Relaxed structures: Mg4Au2Sn

Films of Mg4Au2Sn were cut with (0001) or (10-11) faces. Each has the bulk's composition, and bare surfaces. Indices refer to the conventional cell of the ordered crystal (R-3m). The in-plane lattice was held at the bulk's, and all atoms relaxed.

Mg4Au2Sn (R-3m), relaxed in MS-PBEl (VASP):
{"group": "R-3m", "cell": {"a": 4.674, "c": 23.169}, "sites": [["Au", "6c", 0, 0, 0.2486], ["Mg", "6c", 0, 0, 0.1315], ["Mg", "6c", 0, 0, 0.3898], ["Sn", "3a", 0, 0, 0]]}

The (0001) surface of Mg4Au2Sn (R-3m), 7.7 Å film, relaxed in r2SCAN (our DFT code):
7
Lattice="4.6339 0 0 -2.317 4.0131 0 0 0 19.0909" pbc="T T F"
Mg 2.317 1.338 6.543
Au 0 0 7.338
Mg 0 2.675 8.207
Sn 2.317 1.338 9.545
Mg 0 0 10.884
Au 0 2.675 11.753
Mg 2.317 1.338 12.548

The (0001) surface of Mg4Au2Sn (R-3m), 7.7 Å film, relaxed in PBEsol (our DFT code):
7
Lattice="4.6378 0 0 -2.3189 4.0164 0 0 0 19.0909" pbc="T T F"
Mg 2.319 1.339 6.563
Au 0 0 7.447
Mg 0 2.678 8.219
Sn 2.319 1.339 9.545
Mg 0 0 10.872
Au 0 2.678 11.644
Mg 2.319 1.339 12.528

The (0001) surface of Mg4Au2Sn (R-3m), 7.7 Å film, relaxed in r2SCAN+SOC (our DFT code):
7
Lattice="4.6234 0 0 -2.3117 4.004 0 0 0 19.0909" pbc="T T F"
Mg 2.312 1.335 6.55
Au 0 0 7.378
Mg 0 2.669 8.191
Sn 2.312 1.335 9.545
Mg 0 0 10.899
Au 0 2.669 11.713
Mg 2.312 1.335 12.541

The (0001) surface of Mg4Au2Sn (R-3m), 7.7 Å film, relaxed in MS-PBEl (VASP):
7
Lattice="4.6744 0 0 -2.3372 4.0481 0 0 0 19.0909" pbc="T T F"
Mg 2.337 1.349 6.565
Au 0 0 7.46
Mg 0 2.699 8.226
Sn 2.337 1.349 9.545
Mg 0 0 10.865
Au 0 2.699 11.631
Mg 2.337 1.349 12.526

The (10-11) surface of Mg4Au2Sn (R-3m), 11.9 Å film, relaxed in r2SCAN (our DFT code):
21
Lattice="8.2997 0.0405 0 -1.3153 4.4433 0 0 0 24.0065" pbc="T T F"
Mg 1.785 0.528 6.711
Au 5.6 4.074 7.357
Sn -0.209 2.354 7.507
Mg 3.025 3.312 7.732
Mg 5.477 1.621 8.626
Au 2.958 0.876 9.103
Mg 6.919 4.465 9.558
Mg 1.466 2.85 10.342
Au 6.851 2.028 11.055
Mg 4.255 1.26 11.528
Sn 1.339 0.396 12.003
Mg 5.408 4.017 12.478
Au 2.812 3.249 12.952
Mg -0.103 2.386 13.664
Mg 2.744 0.812 14.448
Au 6.705 4.401 14.903
Mg 4.186 3.656 15.381
Mg 6.638 1.965 16.274
Sn 1.573 2.882 16.499
Au 4.063 1.203 16.65
Mg 0.894 0.265 17.296

The (10-11) surface of Mg4Au2Sn (R-3m), 11.9 Å film, relaxed in PBEsol (our DFT code):
21
Lattice="8.1797 0.003 0 -1.3164 4.447 0 0 0 24.0065" pbc="T T F"
Mg 1.755 0.519 6.641
Au 5.547 4.06 7.327
Sn -0.227 2.351 7.476
Mg 2.962 3.295 7.715
Mg 5.379 1.592 8.634
Au 2.845 0.842 9.087
Mg 6.789 4.428 9.564
Mg 1.442 2.845 10.343
Au 6.793 2.011 11.058
Mg 4.197 1.243 11.515
Sn 1.318 0.39 12.003
Mg 5.302 3.988 12.491
Au 2.707 3.22 12.949
Mg -0.122 2.382 13.664
Mg 2.71 0.802 14.442
Au 6.654 4.388 14.919
Mg 4.121 3.638 15.373
Mg 6.537 1.935 16.291
Sn 1.547 2.876 16.531
Au 3.953 1.17 16.679
Mg 0.882 0.261 17.366

The (10-11) surface of Mg4Au2Sn (R-3m), 11.9 Å film, relaxed in r2SCAN+SOC (our DFT code):
21
Lattice="8.2632 0.0352 0 -1.3123 4.4332 0 0 0 24.0065" pbc="T T F"
Mg 1.762 0.522 6.768
Sn -0.32 2.316 7.354
Au 5.579 4.062 7.357
Mg 3.019 3.305 7.787
Mg 5.444 1.611 8.664
Au 2.925 0.866 9.135
Mg 6.9 4.453 9.546
Mg 1.42 2.831 10.326
Au 6.846 2.027 11.06
Mg 4.24 1.255 11.543
Sn 1.333 0.395 12.003
Mg 5.377 4.003 12.463
Au 2.771 3.231 12.947
Mg -0.066 2.391 13.681
Mg 2.717 0.804 14.461
Au 6.692 4.392 14.871
Mg 4.174 3.646 15.343
Mg 6.598 1.953 16.219
Au 4.038 1.195 16.649
Sn 1.674 2.906 16.653
Mg 0.904 0.268 17.238

The (10-11) surface of Mg4Au2Sn (R-3m), 11.9 Å film, relaxed in MS-PBEl (VASP):
21
Lattice="8.1842 -0.0148 0 -1.3268 4.4821 0 0 0 24.0065" pbc="T T F"
Mg 1.75 0.518 6.642
Sn -0.32 2.343 7.296
Au 5.547 4.079 7.263
Mg 2.95 3.311 7.716
Mg 5.377 1.592 8.63
Au 2.828 0.837 9.091
Mg 6.806 4.452 9.511
Mg 1.407 2.854 10.324
Au 6.815 2.017 11.042
Mg 4.191 1.241 11.529
Sn 1.318 0.39 12.003
Mg 5.302 4.007 12.477
Au 2.678 3.23 12.964
Mg -0.097 2.409 13.683
Mg 2.688 0.796 14.495
Au 6.665 4.411 14.916
Mg 4.116 3.656 15.377
Mg 6.543 1.937 16.29
Au 3.947 1.168 16.744
Sn 1.629 2.92 16.711
Mg 0.886 0.262 17.364
